Relaxed structures: La4GePTe2

In La4GePTe2, one P atom in 4 was replaced by S, Se or Br. All runs used one cell of 32 atoms, in which the atoms and the lattice relaxed.

La4GePTe2 (P2/m), relaxed in HSE06:
{"group": "P2/m", "cell": {"a": 7.656, "b": 4.426, "c": 7.867, "beta": 108.96}, "sites": [["Ge", "1a", 0, 0, 0], ["La", "2m", 0.2616, 0, 0.7801], ["La", "2n", 0.2425, 0.5, 0.2232], ["P", "1e", 0.5, 0.5, 0], ["Te", "1f", 0, 0.5, 0.5], ["Te", "1g", 0.5, 0, 0.5]]}

S substituting for P in La4GePTe2 (P2/m), 1 in 4, relaxed in r2SCAN:
{"group": "C2/m", "cell": {"a": 15.345, "b": 17.764, "c": 9.039, "beta": 124.39}, "sites": [["Ge", "8j", 0.249, 0.1247, 0.9999], ["La", "4i", 0.2401, 0.5, 0.2227], ["La", "4i", 0.2425, 0, 0.2237], ["La", "8j", 0.0093, 0.375, 0.7807], ["La", "8j", 0.0101, 0.1266, 0.779], ["La", "8j", 0.24, 0.2501, 0.2227], ["P", "2b", 0, 0.5, 0], ["P", "4g", 0, 0.2493, 0], ["S", "2a", 0, 0, 0], ["Te", "2c", 0, 0, 0.5], ["Te", "2d", 0, 0.5, 0.5], ["Te", "4h", 0, 0.2501, 0.5], ["Te", "8j", 0.2494, 0.1247, 0.4987]]}

S substituting for P in La4GePTe2 (P2/m), 1 in 4, relaxed in PBEsol:
{"group": "C2/m", "cell": {"a": 15.097, "b": 17.496, "c": 8.887, "beta": 124.37}, "sites": [["Ge", "8j", 0.249, 0.1247, 0.9999], ["La", "4i", 0.2403, 0.5, 0.2248], ["La", "4i", 0.242, 0, 0.2257], ["La", "8j", 0.0083, 0.3749, 0.7788], ["La", "8j", 0.0086, 0.126, 0.7777], ["La", "8j", 0.2403, 0.2501, 0.2249], ["P", "2b", 0, 0.5, 0], ["P", "4g", 0, 0.2494, 0], ["S", "2a", 0, 0, 0], ["Te", "2c", 0, 0, 0.5], ["Te", "2d", 0, 0.5, 0.5], ["Te", "4h", 0, 0.2499, 0.5], ["Te", "8j", 0.2497, 0.1248, 0.4992]]}

S substituting for P in La4GePTe2 (P2/m), 1 in 4, relaxed in HSE06:
{"group": "C2/m", "cell": {"a": 15.274, "b": 17.685, "c": 9.001, "beta": 124.37}, "sites": [["Ge", "8j", 0.2491, 0.1247, 0.9999], ["La", "4i", 0.24, 0.5, 0.223], ["La", "4i", 0.2426, 0, 0.2242], ["La", "8j", 0.0091, 0.375, 0.7806], ["La", "8j", 0.0099, 0.1267, 0.7788], ["La", "8j", 0.24, 0.2501, 0.2231], ["P", "2b", 0, 0.5, 0], ["P", "4g", 0, 0.2494, 0], ["S", "2a", 0, 0, 0], ["Te", "2c", 0, 0, 0.5], ["Te", "2d", 0, 0.5, 0.5], ["Te", "4h", 0, 0.2501, 0.5], ["Te", "8j", 0.2494, 0.1247, 0.4987]]}

Se substituting for P in La4GePTe2 (P2/m), 1 in 4, relaxed in r2SCAN:
{"group": "C2/m", "cell": {"a": 15.391, "b": 17.813, "c": 9.051, "beta": 124.47}, "sites": [["Ge", "8j", 0.2493, 0.1248, 0.9996], ["La", "4i", 0.24, 0.5, 0.2228], ["La", "4i", 0.246, 0, 0.2262], ["La", "8j", 0.009, 0.3755, 0.7814], ["La", "8j", 0.0106, 0.1291, 0.7757], ["La", "8j", 0.2397, 0.25, 0.2225], ["P", "2b", 0, 0.5, 0], ["P", "4g", 0, 0.2498, 0], ["Se", "2a", 0, 0, 0], ["Te", "2c", 0, 0, 0.5], ["Te", "2d", 0, 0.5, 0.5], ["Te", "4h", 0, 0.2521, 0.5], ["Te", "8j", 0.2491, 0.1247, 0.4984]]}

Se substituting for P in La4GePTe2 (P2/m), 1 in 4, relaxed in PBEsol:
{"group": "C2/m", "cell": {"a": 15.145, "b": 17.548, "c": 8.898, "beta": 124.46}, "sites": [["Ge", "8j", 0.2494, 0.1248, 0.9997], ["La", "4i", 0.2403, 0.5, 0.2248], ["La", "4i", 0.2457, 0, 0.2284], ["La", "8j", 0.0079, 0.3755, 0.7795], ["La", "8j", 0.0091, 0.1287, 0.7741], ["La", "8j", 0.24, 0.25, 0.2247], ["P", "2b", 0, 0.5, 0], ["P", "4g", 0, 0.2498, 0], ["Se", "2a", 0, 0, 0], ["Te", "2c", 0, 0, 0.5], ["Te", "2d", 0, 0.5, 0.5], ["Te", "4h", 0, 0.2522, 0.5], ["Te", "8j", 0.2493, 0.1248, 0.4988]]}

Se substituting for P in La4GePTe2 (P2/m), 1 in 4, relaxed in HSE06:
{"group": "C2/m", "cell": {"a": 15.321, "b": 17.734, "c": 9.012, "beta": 124.45}, "sites": [["Ge", "8j", 0.2494, 0.1249, 0.9996], ["La", "4i", 0.24, 0.5, 0.2231], ["La", "4i", 0.2461, 0, 0.2267], ["La", "8j", 0.0088, 0.3755, 0.7812], ["La", "8j", 0.0104, 0.1292, 0.7755], ["La", "8j", 0.2397, 0.25, 0.2229], ["P", "2b", 0, 0.5, 0], ["P", "4g", 0, 0.2498, 0], ["Se", "2a", 0, 0, 0], ["Te", "2c", 0, 0, 0.5], ["Te", "2d", 0, 0.5, 0.5], ["Te", "4h", 0, 0.2522, 0.5], ["Te", "8j", 0.2491, 0.1247, 0.4984]]}

Br substituting for P in La4GePTe2 (P2/m), 1 in 4, relaxed in r2SCAN:
{"group": "C2/m", "cell": {"a": 15.399, "b": 17.849, "c": 9.045, "beta": 124.47}, "sites": [["Br", "2a", 0, 0, 0], ["Ge", "8j", 0.2485, 0.1245, 0.9992], ["La", "4i", 0.2398, 0.5, 0.2225], ["La", "4i", 0.2478, 0.5, 0.7696], ["La", "8j", 0.0086, 0.3759, 0.7827], ["La", "8j", 0.0116, 0.1336, 0.7708], ["La", "8j", 0.2388, 0.25, 0.2219], ["P", "2b", 0, 0.5, 0], ["P", "4g", 0, 0.2498, 0], ["Te", "2c", 0, 0, 0.5], ["Te", "2d", 0, 0.5, 0.5], ["Te", "4h", 0, 0.2548, 0.5], ["Te", "8j", 0.2477, 0.1242, 0.4964]]}

Br substituting for P in La4GePTe2 (P2/m), 1 in 4, relaxed in PBEsol:
{"group": "C2/m", "cell": {"a": 15.143, "b": 17.575, "c": 8.889, "beta": 124.43}, "sites": [["Br", "2a", 0, 0, 0], ["Ge", "8j", 0.2486, 0.1246, 0.9995], ["La", "4i", 0.24, 0.5, 0.2244], ["La", "4i", 0.249, 0.5, 0.7677], ["La", "8j", 0.0075, 0.3759, 0.7805], ["La", "8j", 0.01, 0.1325, 0.7698], ["La", "8j", 0.2392, 0.2501, 0.2243], ["P", "2b", 0, 0.5, 0], ["P", "4g", 0, 0.2499, 0], ["Te", "2c", 0, 0, 0.5], ["Te", "2d", 0, 0.5, 0.5], ["Te", "4h", 0, 0.2545, 0.5], ["Te", "8j", 0.2483, 0.1244, 0.4973]]}

Br substituting for P in La4GePTe2 (P2/m), 1 in 4, relaxed in HSE06:
{"group": "C2/m", "cell": {"a": 15.329, "b": 17.776, "c": 9.004, "beta": 124.43}, "sites": [["Br", "2a", 0, 0, 0], ["Ge", "8j", 0.2486, 0.1246, 0.9992], ["La", "4i", 0.2394, 0.5, 0.2224], ["La", "4i", 0.2471, 0.5, 0.7687], ["La", "8j", 0.0081, 0.3761, 0.7824], ["La", "8j", 0.0118, 0.1343, 0.7704], ["La", "8j", 0.2386, 0.2501, 0.2224], ["P", "2b", 0, 0.5, 0], ["P", "4g", 0, 0.2499, 0], ["Te", "2c", 0, 0, 0.5], ["Te", "2d", 0, 0.5, 0.5], ["Te", "4h", 0, 0.2552, 0.5], ["Te", "8j", 0.2474, 0.1241, 0.4961]]}
